Relaxed structures: HfTiSbP

Films of HfTiSbP with (11-20) faces were cut to different thicknesses. Each has the bulk's composition, and bare surfaces. The in-plane lattice was held at the bulk's, and all atoms relaxed.

The (11-20) surface of HfTiSbP (P63mc), 3.7 Å film, relaxed in PBE:
16
Lattice="12.9094 0 0 0 6.4594 0 0 0 14.8647" pbc="T T F"
Sb 9.599 0.001 5.816
Sb 3.144 6.459 5.816
P 0.087 3.229 6.469
P 6.542 3.23 6.469
Ti 1.583 1.614 7.432
Hf 4.868 1.615 7.432
Ti 8.038 1.616 7.432
Hf 11.323 1.615 7.433
Ti 1.583 4.844 7.432
Hf 4.868 4.845 7.433
Ti 8.038 4.845 7.432
Hf 11.323 4.844 7.432
P 0.087 -0.001 8.396
P 6.542 0.001 8.396
Sb 3.144 3.229 9.049
Sb 9.599 3.231 9.049

The (11-20) surface of HfTiSbP (P63mc), 5.6 Å film, relaxed in PBE:
24
Lattice="12.9094 0 0 0 6.4594 0 0 0 16.7293" pbc="T T F"
Sb 3.142 0.831 6.179
Sb 9.597 5.629 6.179
P 6.502 3.183 6.451
P 0.047 3.277 6.451
Hf 11.618 1.169 6.71
Hf 5.163 5.29 6.71
Ti 7.769 1.161 6.774
Ti 1.315 5.298 6.774
P 0.105 0.036 8.365
Ti 1.392 2.032 8.365
Hf 5.045 1.967 8.365
Sb 9.626 2.29 8.365
Sb 3.171 4.169 8.365
Ti 7.847 4.427 8.365
Hf 11.5 4.492 8.365
P 6.56 6.424 8.365
Ti 7.769 1.161 9.955
Hf 11.618 1.169 10.02
Ti 1.315 5.298 9.955
Hf 5.163 5.29 10.02
P 6.502 3.183 10.278
P 0.047 3.277 10.278
Sb 3.142 0.831 10.55
Sb 9.597 5.629 10.55

The (11-20) surface of HfTiSbP (P63mc), 7.5 Å film, relaxed in PBE:
32
Lattice="12.9094 0 0 0 6.4594 0 0 0 18.594" pbc="T T F"
Sb 3.148 0.811 6.254
Sb 9.602 5.649 6.254
P 6.525 3.199 6.37
P 0.07 3.261 6.37
Ti 7.741 1.143 6.849
Hf 11.642 1.16 6.791
Ti 1.286 5.317 6.849
Hf 5.187 5.299 6.791
Hf 5.096 2.068 8.248
Hf 11.551 4.392 8.248
Ti 1.336 2.105 8.283
Ti 7.791 4.354 8.283
Sb 9.613 2.228 8.424
Sb 3.158 4.232 8.424
P 0.082 0.023 8.528
P 6.537 6.437 8.528
P 6.537 3.207 10.066
P 0.082 3.252 10.066
Sb 3.158 1.002 10.17
Sb 9.613 5.457 10.17
Ti 7.791 1.124 10.311
Hf 11.551 1.162 10.346
Ti 1.336 5.335 10.311
Hf 5.096 5.297 10.346
Ti 1.286 2.087 11.745
Ti 7.741 4.372 11.745
Hf 5.187 2.07 11.803
Hf 11.642 4.39 11.803
P 0.07 0.031 12.224
P 6.525 6.428 12.224
Sb 9.602 2.419 12.34
Sb 3.148 4.04 12.34

The (11-20) surface of HfTiSbP (P63mc), 9.3 Å film, relaxed in PBE:
40
Lattice="12.9094 0 0 0 6.4594 0 0 0 20.4587" pbc="T T F"
Sb 3.151 0.843 6.22
Sb 9.605 5.616 6.22
P 6.506 3.207 6.401
P 0.051 3.252 6.401
Ti 7.77 1.165 6.789
Hf 11.595 1.16 6.753
Ti 1.315 5.294 6.789
Hf 5.141 5.3 6.753
Ti 1.355 2.056 8.241
Ti 7.809 4.403 8.241
Hf 5.102 2.062 8.284
Hf 11.557 4.398 8.284
P 0.094 0.01 8.417
Sb 9.599 2.236 8.421
Sb 3.144 4.223 8.421
P 6.549 6.449 8.417
Ti 7.738 1.034 10.229
Sb 3.141 1.066 10.229
Hf 11.627 1.104 10.229
P 6.563 3.209 10.229
P 0.108 3.251 10.229
Ti 1.283 5.425 10.229
Hf 5.172 5.356 10.229
Sb 9.596 5.394 10.229
P 0.094 0.01 12.042
Sb 9.599 2.236 12.038
Sb 3.144 4.223 12.038
P 6.549 6.449 12.042
Ti 1.355 2.056 12.217
Hf 5.102 2.062 12.175
Ti 7.809 4.403 12.217
Hf 11.557 4.398 12.175
Ti 7.77 1.165 13.67
Hf 11.595 1.16 13.706
Ti 1.315 5.294 13.67
Hf 5.141 5.3 13.706
P 6.506 3.207 14.058
P 0.051 3.252 14.058
Sb 3.151 0.843 14.238
Sb 9.605 5.616 14.238
